Tetragonal Au2LiSb from first principles

This crystal was derived from Au2CuBi (P4/mmm) by replacing Bi by Sb, then replacing Cu by Li.

How was it computed?
We optimised the atoms and lattice with plane-wave r2SCAN in VASP, keeping the symmetry. We then ran the hybrid HSE06 (VASP) on the result. For comparison we relaxed it with PBEsol (VASP).

Computing times, on virtual CPUs of a shared Intel Xeon server
Method | k-points | One run
r2SCAN (VASP) | 12×12×5 | not given
r2SCAN (GPAW) | 12×12×5 | 51 s on 8 CPUs
PBEsol (VASP) | 12×12×5 | not given
MVS (VASP) | 12×12×5 | not given
SCAN (VASP) | 12×12×5 | not given
HSE06 (VASP) | 12×12×6 | not given
RPA@r2SCAN (VASP) | n/a | not given
One run is the wall time to compute the 4-atom cell from scratch, at fixed geometry with those k-points, plus any analysis of its bands, orbitals and charges, which differs between methods. HSE06 (VASP) takes its exact exchange from every second k-point along each axis. The RPA's time for a cell covers about twenty starts of its program, on the primitive cell and several k-meshes, which count as one run.

The cell's proportions changed by 33% as it relaxed. A machine-learned potential finds that this structure, once disturbed, distorts and gains at least 7 meV per atom. The Fermi velocity is from interpolated bands, which at times puts it 10 to 20% too low. HSE06 tends to make a metal's bands too wide and its moments too large, so a GGA is often nearer to measurement. The density of states is a broadened average over interpolated bands, and can be 20% or more from the value at the Fermi level itself.

Where are the atoms?
data_Au2LiSb
_symmetry_space_group_name_H-M 'P4/mmm'
_symmetry_Int_Tables_number 123
_cell_length_a 3.596
_cell_length_b 3.596
_cell_length_c 5.806
_cell_angle_alpha 90
_cell_angle_beta 90
_cell_angle_gamma 90
loop_
_atom_site_label
_atom_site_fract_x
_atom_site_fract_y
_atom_site_fract_z
Li1 0 0 0
Au1 0.5 0.5 0.2348
Sb1 0 0 0.5

What does the calculation predict?
Property | Method and value
Formation energy (eV/atom) | r2SCAN gives −0.235, PBEsol gives −0.257
Volume per atom (Å³) | r2SCAN gives 18.77, PBEsol gives 18.18
Bulk modulus (GPa) | PBEsol gives 91
Density of states at E_F (states/eV per atom) | r2SCAN gives 0.36, HSE06 gives 0.30, PBEsol gives 0.35
Highest phonon at Γ (cm⁻¹) | PBEsol gives 362
Mean Fermi velocity (10⁵ m/s) | r2SCAN gives 7.4, HSE06 gives 9.3, PBEsol gives 7.6

It has no band gap in r2SCAN, and the states at the Fermi level are mainly Au d and Sb p. It has none in HSE06 either.

What is known of its stability?
At 0 K, PBEsol finds no imaginary vibration at the zone centre. The RPA's numerical error is about 5 meV per atom in a crystal with a clear gap and 15 in one without, or at times three times that, so it doesn't resolve smaller differences. In RPA@r2SCAN (VASP), at the r2SCAN geometry, this crystal's formation energy from the elements is −0.190 eV/atom.